Relaxed structures: NbWGe4

Films of NbWGe4 were cut with (100) or (110) faces. Each has the bulk's composition, and bare surfaces. Indices refer to the conventional cell of the ordered crystal (C2/m). On the tetragonal axes of the simpler crystal in which Nb and W aren't told apart, (100) is of the type {001} and (110) is of the type {101}. The in-plane lattice was held at the bulk's, and all atoms relaxed.

NbWGe4 (C2/m), relaxed in r2SCAN (VASP):
{"group": "C2/m", "cell": {"a": 8.974, "b": 3.354, "c": 6.705, "beta": 111.85}, "sites": [["Ge", "4i", 0.1624, 0.5, 0.8343], ["Ge", "4i", 0.1629, 0.5, 0.3272], ["Nb", "2c", 0, 0, 0.5], ["W", "2a", 0, 0, 0]]}

The (100) surface of NbWGe4 (C2/m), 12.5 Å film, relaxed in r2SCAN (VASP):
18
Lattice="6.7048 0 0 0 3.354 0 0 0 24.0386" pbc="T T F"
Ge 0.126 0 6.592
Ge 3.209 0 6.564
Nb 5.012 1.677 7.805
W 1.678 1.677 7.958
Ge 3.351 0 9.214
Ge 6.697 0 9.213
Ge 1.694 1.677 10.675
Ge 4.993 1.677 10.66
W 3.342 0 12.019
Nb 6.694 0 12.019
Ge 1.691 1.677 13.379
Ge 4.99 1.677 13.364
Ge 3.333 0 14.825
Ge 6.692 0 14.826
W 5.006 1.677 16.08
Nb 1.672 1.677 16.234
Ge 6.558 0 17.447
Ge 3.475 0 17.474

The (100) surface of NbWGe4 (C2/m), 12.5 Å film, relaxed in PBEsol (GPAW):
18
Lattice="6.6644 0 0 0 3.3326 0 0 0 24.0386" pbc="T T F"
Ge 0.113 0 6.587
Ge 3.2 0 6.562
Nb 4.982 1.666 7.807
W 1.667 1.666 7.955
Ge 3.334 0 9.218
Ge 6.651 0 9.219
Ge 1.68 1.666 10.67
Ge 4.968 1.666 10.658
W 3.322 0 12.019
Nb 6.654 0 12.019
Ge 1.676 1.666 13.381
Ge 4.963 1.666 13.369
Ge 3.309 0 14.821
Ge 6.657 0 14.82
W 4.976 1.666 16.084
Nb 1.662 1.666 16.232
Ge 3.443 0 17.476
Ge 6.531 0 17.452

The (110) surface of NbWGe4 (C2/m), 12.4 Å film, relaxed in r2SCAN (VASP):
24
Lattice="6.7048 0.0005 0 -1.6706 4.4894 0 0 0 24.3685" pbc="T T F"
Ge -0.033 3.815 6.533
Ge 3.397 3.939 6.537
Nb 3.344 1.289 7.543
W -0.001 1.249 7.662
Ge 1.65 3.136 8.459
Ge 5.051 3.124 8.485
Ge 1.658 0.596 9.584
Ge 5.047 0.6 9.588
W 0.006 2.482 10.646
Nb 3.347 2.486 10.628
Ge 1.645 4.363 11.679
Ge 5.055 4.37 11.671
Ge 1.651 1.838 12.698
Ge 5.06 1.845 12.689
W -0.005 3.726 13.723
Nb 3.358 3.723 13.741
Ge 0.013 1.123 14.784
Ge 3.329 1.119 14.781
Ge 1.655 3.084 15.883
Ge 5.055 3.073 15.91
W 1.672 0.469 16.706
Nb 5.032 0.43 16.826
Ge 3.308 2.27 17.831
Ge 0.033 2.393 17.835
